Relaxed structures: Zn2In2S5

Sheets with different numbers of (0001) layers were taken from layered Zn2In2S5, stacked as in the bulk. Each sheet stands free in vacuum, and its atoms and in-plane lattice relaxed.

Zn2In2S5 (R3m), relaxed in BEEF-vdW (VASP):
{"group": "R3m", "cell": {"a": 3.937, "c": 46.642}, "sites": [["In", "3a", 0, 0, 0.414], ["In", "3a", 0, 0, 0.5932], ["S", "3a", 0, 0, 0.0483], ["S", "3a", 0, 0, 0.51], ["S", "3a", 0, 0, 0.6473], ["S", "3a", 0, 0, 0.7751], ["S", "3a", 0, 0, 0.9043], ["Zn", "3a", 0, 0, 0.83], ["Zn", "3a", 0, 0, 0.9999]]}

Zn2In2S5 (R3m), relaxed in PBEsol+D3(BJ) (VASP):
{"group": "R3m", "cell": {"a": 3.816, "c": 44.771}, "sites": [["In", "3a", 0, 0, 0.4146], ["In", "3a", 0, 0, 0.5918], ["S", "3a", 0, 0, 0.0486], ["S", "3a", 0, 0, 0.5119], ["S", "3a", 0, 0, 0.6472], ["S", "3a", 0, 0, 0.777], ["S", "3a", 0, 0, 0.9016], ["Zn", "3a", 0, 0, 0.8305], ["Zn", "3a", 0, 0, 0.999]]}

Zn2In2S5 (R3m), relaxed in vdW-DF-cx (SIESTA):
{"group": "R3m", "cell": {"a": 3.903, "c": 45.73}, "sites": [["In", "3a", 0, 0, 0.4082], ["In", "3a", 0, 0, 0.5856], ["S", "3a", 0, 0, 0.0983], ["S", "3a", 0, 0, 0.2235], ["S", "3a", 0, 0, 0.3529], ["S", "3a", 0, 0, 0.4878], ["S", "3a", 0, 0, 0.9512], ["Zn", "3a", 0, 0, 0.0008], ["Zn", "3a", 0, 0, 0.1694]]}

A sheet of Zn2In2S5 (R3m), 1 layer, relaxed in r2SCAN+D3(BJ) (our DFT code):
9
Lattice="3.8507 0 0 -1.9253 3.3348 0 0 0 25.6948" pbc="T T F"
S 0 2.223 6.588
Zn 0 0 7.105
S 0 0 9.698
In 0 2.223 10.959
S 1.925 1.112 12.497
Zn 1.925 1.112 14.693
S 0 0 15.606
In 0 0 18.065
S 1.925 1.112 19.19

A sheet of Zn2In2S5 (R3m), 1 layer, relaxed in rVV10 (our DFT code):
9
Lattice="3.9153 0 0 -1.9576 3.3907 0 0 0 25.6948" pbc="T T F"
S 0 2.26 6.467
Zn 0 0 7.03
S 0 0 9.645
In 0 2.26 10.941
S 1.958 1.13 12.491
Zn 1.958 1.13 14.727
S 0 0 15.648
In 0 0 18.156
S 1.958 1.13 19.295

A sheet of Zn2In2S5 (R3m), 1 layer, relaxed in BEEF-vdW (VASP):
9
Lattice="3.9292 0 0 -1.9646 3.4028 0 0 0 25.6948" pbc="T T F"
S 0 2.269 6.442
Zn 0 0 6.962
S 0 0 9.674
In 0 2.269 10.945
S 1.965 1.134 12.5
Zn 1.965 1.134 14.733
S 0 0 15.679
In 0 0 18.173
S 1.965 1.134 19.292

A sheet of Zn2In2S5 (R3m), 1 layer, relaxed in vdW-DF-cx (SIESTA):
9
Lattice="3.8868 0 0 -1.9434 3.3661 0 0 0 25.6948" pbc="T T F"
S 0 2.244 6.458
Zn 0 0 7.089
S 0 0 9.654
In 0 2.244 10.95
S 1.943 1.122 12.472
Zn 1.943 1.122 14.711
S 0 0 15.633
In 0 0 18.134
S 1.943 1.122 19.3

A sheet of Zn2In2S5 (R3m), 2 layers, relaxed in r2SCAN+D3(BJ) (our DFT code):
18
Lattice="3.8528 0 0 -1.9264 3.3366 0 0 0 41.1165" pbc="T T F"
S 0 2.224 6.66
Zn 0 0 7.238
S 0 0 9.77
In 0 2.224 11.05
S 1.926 1.112 12.561
Zn 1.926 1.112 14.771
S 0 0 15.654
In 0 0 18.125
S 1.926 1.112 19.172
S 0 0 21.95
Zn 1.926 1.112 22.533
S 1.926 1.112 25.043
In 0 0 26.318
S 0 2.224 27.832
Zn 0 2.224 30.042
S 1.926 1.112 30.934
In 1.926 1.112 33.412
S 0 2.224 34.531

A sheet of Zn2In2S5 (R3m), 2 layers, relaxed in rVV10 (our DFT code):
18
Lattice="3.9191 0 0 -1.9596 3.3941 0 0 0 41.1165" pbc="T T F"
S 0 2.263 6.424
Zn 0 0 7.031
S 0 0 9.599
In 0 2.263 10.909
S 1.96 1.131 12.437
Zn 1.96 1.131 14.684
S 0 0 15.578
In 0 0 18.097
S 1.96 1.131 19.176
S 0 0 21.956
Zn 1.96 1.131 22.56
S 1.96 1.131 25.112
In 0 0 26.416
S 0 2.263 27.948
Zn 0 2.263 30.195
S 1.96 1.131 31.1
In 1.96 1.131 33.621
S 0 2.263 34.753

A sheet of Zn2In2S5 (R3m), 2 layers, relaxed in PBEsol+D3(BJ) (VASP):
18
Lattice="3.8029 0 0 -1.9015 3.2934 0 0 0 41.1165" pbc="T T F"
S 0 2.196 6.785
Zn 0 0 7.43
S 0 0 9.88
In 0 2.196 11.18
S 1.901 1.098 12.666
Zn 1.901 1.098 14.874
S 0 0 15.728
In 0 0 18.194
S 1.901 1.098 19.277
S 0 0 21.865
Zn 1.901 1.098 22.497
S 1.901 1.098 24.927
In 0 0 26.22
S 0 2.196 27.709
Zn 0 2.196 29.916
S 1.901 1.098 30.782
In 1.901 1.098 33.256
S 0 2.196 34.41

A sheet of Zn2In2S5 (R3m), 2 layers, relaxed in vdW-DF-cx (SIESTA):
18
Lattice="3.8901 0 0 -1.945 3.3689 0 0 0 41.1165" pbc="T T F"
S 0 2.246 6.481
Zn 0 0 7.165
S 0 0 9.686
In 0 2.246 10.997
S 1.945 1.123 12.495
Zn 1.945 1.123 14.748
S 0 0 15.635
In 0 0 18.147
S 1.945 1.123 19.244
S 0 0 21.88
Zn 1.945 1.123 22.534
S 1.945 1.123 25.045
In 0 0 26.351
S 0 2.246 27.853
Zn 0 2.246 30.105
S 1.945 1.123 31.007
In 1.945 1.123 33.528
S 0 2.246 34.691
